Relaxed structures: Zr2GaSb

Films of Zr2GaSb with (010) faces were cut to different thicknesses. Each has the bulk's composition, and bare surfaces. Indices refer to the conventional cell of the ordered crystal (Amm2). The in-plane lattice was held at the bulk's, and all atoms relaxed.

The (010) surface of Zr2GaSb (Amm2), 3.9 Å film, relaxed in PBEsol (Quantum ESPRESSO):
8
Lattice="10.5154 0 0 0 4.0095 0 0 0 14.9312" pbc="T T F"
Sb 4.167 0 5.984
Ga 6.427 2.005 6.211
Zr 1.257 0 6.983
Zr 9.179 2.005 6.953
Zr 6.515 0 7.949
Zr 3.922 2.005 7.978
Ga 1.169 2.005 8.721
Sb 9.425 0 8.947

The (010) surface of Zr2GaSb (Amm2), 5.8 Å film, relaxed in PBEsol (Quantum ESPRESSO):
12
Lattice="10.5154 0 0 0 4.0095 0 0 0 16.8624" pbc="T T F"
Sb 4.316 0 6.299
Ga 6.244 2.005 6.6
Zr 9.075 2.005 6.571
Zr 1.429 0 6.666
Zr 6.705 0 8.431
Sb 9.575 0 8.431
Ga 0.99 2.005 8.431
Zr 3.695 2.005 8.431
Zr 1.429 0 10.196
Ga 6.244 2.005 10.262
Zr 9.075 2.005 10.291
Sb 4.316 0 10.563

The (010) surface of Zr2GaSb (Amm2), 7.7 Å film, relaxed in PBEsol (Quantum ESPRESSO):
16
Lattice="10.5154 0 0 0 4.0095 0 0 0 18.7935" pbc="T T F"
Sb 4.331 0 6.088
Ga 6.299 2.005 6.288
Zr 9.083 2.005 6.725
Zr 1.395 0 6.806
Zr 3.717 2.005 8.203
Zr 6.663 0 8.266
Sb 9.551 0 8.633
Ga 1.023 2.005 8.623
Sb 4.293 0 10.16
Ga 6.28 2.005 10.17
Zr 1.405 0 10.528
Zr 8.974 2.005 10.591
Zr 6.652 0 11.988
Zr 3.826 2.005 12.068
Ga 1.041 2.005 12.505
Sb 9.589 0 12.706
